Relaxed structures: Bi2TaNbO8

In Bi2TaNbO8, every Bi atom was replaced by P or As. Each began in the structure of Bi2TaNbO8, and the atoms and the lattice relaxed within its symmetry.

Bi2TaNbO8 (Pm), unstable to distortion according to a learned potential, relaxed in PBE (CP2K):
{"group": "Pm", "cell": {"a": 4.697, "b": 3.264, "c": 11.549, "beta": 90.01}, "sites": [["Bi", "1a", 0.011, 0, 0.6065], ["Bi", "1b", 0.5123, 0.5, 0.3884], ["Nb", "1b", 0.0349, 0.5, 0.8907], ["O", "1a", 0.2376, 0, 0.8412], ["O", "1a", 0.3372, 0, 0.2516], ["O", "1a", 0.5682, 0, 0.5316], ["O", "1a", 0.8072, 0, 0.9702], ["O", "1b", 0.0683, 0.5, 0.4671], ["O", "1b", 0.3125, 0.5, 0.0332], ["O", "1b", 0.7366, 0.5, 0.1612], ["O", "1b", 0.8371, 0.5, 0.7495], ["Ta", "1a", 0.5372, 0, 0.1089]]}

P2TaNbO8 (Pm), unstable to distortion according to a learned potential, relaxed in PBE (CP2K):
{"group": "Pm", "cell": {"a": 4.889, "b": 3.097, "c": 11.29, "beta": 90.52}, "sites": [["Nb", "1b", 0.917, 0.5, 0.8878], ["O", "1a", 0.1412, 0, 0.9712], ["O", "1a", 0.4229, 0, 0.5835], ["O", "1a", 0.6531, 0, 0.2516], ["O", "1a", 0.7221, 0, 0.8323], ["O", "1b", 0.1383, 0.5, 0.7468], ["O", "1b", 0.2319, 0.5, 0.169], ["O", "1b", 0.637, 0.5, 0.0305], ["O", "1b", 0.9309, 0.5, 0.4187], ["P", "1a", 0.1379, 0, 0.6262], ["P", "1b", 0.6481, 0.5, 0.3703], ["Ta", "1a", 0.4197, 0, 0.1119]]}

As2TaNbO8 (Pm), unstable to distortion according to a learned potential, relaxed in PBE (CP2K):
{"group": "Pm", "cell": {"a": 4.679, "b": 3.141, "c": 10.82, "beta": 90.48}, "sites": [["As", "1a", 0.0419, 0, 0.5916], ["As", "1b", 0.5418, 0.5, 0.3955], ["Nb", "1b", 0.9599, 0.5, 0.879], ["O", "1a", 0.1905, 0, 0.9677], ["O", "1a", 0.3933, 0, 0.5268], ["O", "1a", 0.6652, 0, 0.2756], ["O", "1a", 0.7452, 0, 0.829], ["O", "1b", 0.1633, 0.5, 0.731], ["O", "1b", 0.2545, 0.5, 0.1758], ["O", "1b", 0.6869, 0.5, 0.0402], ["O", "1b", 0.8998, 0.5, 0.4704], ["Ta", "1a", 0.4577, 0, 0.1175]]}
